Crystal record: RbNaS (F-43m)

RbNaS was modelled from RbKS (F-43m) by replacing K by Na.

Method
Structure relaxed by PBEsol in the program Quantum ESPRESSO. Also run on that structure: the hybrid HSE06 (Quantum ESPRESSO). Relaxed separately: the machine-learned potential PET-MAD-S 1.6.

Computing times, on virtual CPUs of a shared Intel Xeon server
Method | k-points | One run
PBEsol (Quantum ESPRESSO) | 7×7×7 | 63 s on 1 CPU
r2SCAN (GPAW) | 7×7×7 | not given
HLE17 (VASP) | 7×7×7 | not given
DD-RSH-CAM (VASP) | 4×4×4 | not given
HSE06 (Quantum ESPRESSO) | 4×4×4 | 4 min on 2 CPUs
RPA@r2SCAN (VASP) | n/a | not given
HSE06+BSE (VASP) | 8×8×8 | not given
PET-MAD-S 1.6 | n/a | under 1 s on 1 CPU
One run is the wall time to compute the 3-atom cell from scratch, at fixed geometry with those k-points, plus any analysis of its bands, orbitals and charges, which differs between methods. One run of DD-RSH-CAM (VASP) leaves out the run for its permittivity. The time of a method with +BSE in its name includes its semilocal bands and screening, but not the run whose gap it borrows. The RPA's time for a cell covers about twenty starts of its program, on the primitive cell and several k-meshes, which count as one run.

A machine-learned potential finds that this structure, once disturbed, distorts and gains at least 42 meV per atom. The formation energy's elemental references include the S8 molecule.

Structure
data_RbNaS
_symmetry_space_group_name_H-M 'F-43m'
_symmetry_Int_Tables_number 216
_cell_length_a 7.213
_cell_length_b 7.213
_cell_length_c 7.213
_cell_angle_alpha 90
_cell_angle_beta 90
_cell_angle_gamma 90
loop_
_atom_site_label
_atom_site_fract_x
_atom_site_fract_y
_atom_site_fract_z
S1 0.25 0.25 0.25
Na1 0 0 0.5
Rb1 0 0 0

Properties
Property | Method and value
Band gap (eV) | PBEsol gives 2.01, HSE06 gives 2.98
Formation energy (eV/atom) | PBEsol gives −0.955, PET-MAD-S 1.6 gives −1.141
Volume per atom (Å³) | PBEsol gives 31.27, PET-MAD-S 1.6 gives 32.20
Mean static permittivity | PBEsol gives 8.3

In PBEsol the gap is indirect; the valence edge is mainly S p. The hybrid DD-RSH-CAM in the program VASP disagrees on the band gap, giving 4.13 eV. Excitons were added by the Bethe-Salpeter equation (HSE06+BSE, in VASP), on r2SCAN bands moved rigidly to the gap of HSE06. In tests, such excitons' binding energies lay 10 to 90% above those of published calculations. The ions are held still. In a polar crystal their screening weakens the real binding, at times severalfold if it is well under 1 eV. The equation's k-mesh and limited bands can put its refractive index 5% off, or 10% near the absorption edge. HSE06's gap is often 1 to 3 eV too narrow in a wide-gap crystal, and about 1 eV in a thin film, which puts the excitons too low by as much, and an index up to 15% too high. In HSE06+BSE, the lowest direct exciton's binding energy is 0.59 eV, the lowest bright exciton's energy is 2.62 eV and the mean refractive index at 589 nm is 2.39. The binding energy counts from the smallest direct gap, and that exciton is bright.

Stability
At 0 K, PBEsol finds almost no stiffness against one strain, though local-orbital LDA in the program SIESTA finds no imaginary vibration at the zone centre. The RPA's numerical error is about 5 meV per atom in a crystal with a clear gap and 15 in one without, or at times three times that, so it doesn't resolve smaller differences. In RPA@r2SCAN (VASP), at the PBEsol geometry and so with some strain energy, this crystal's formation energy from the elements is −1.199 eV/atom.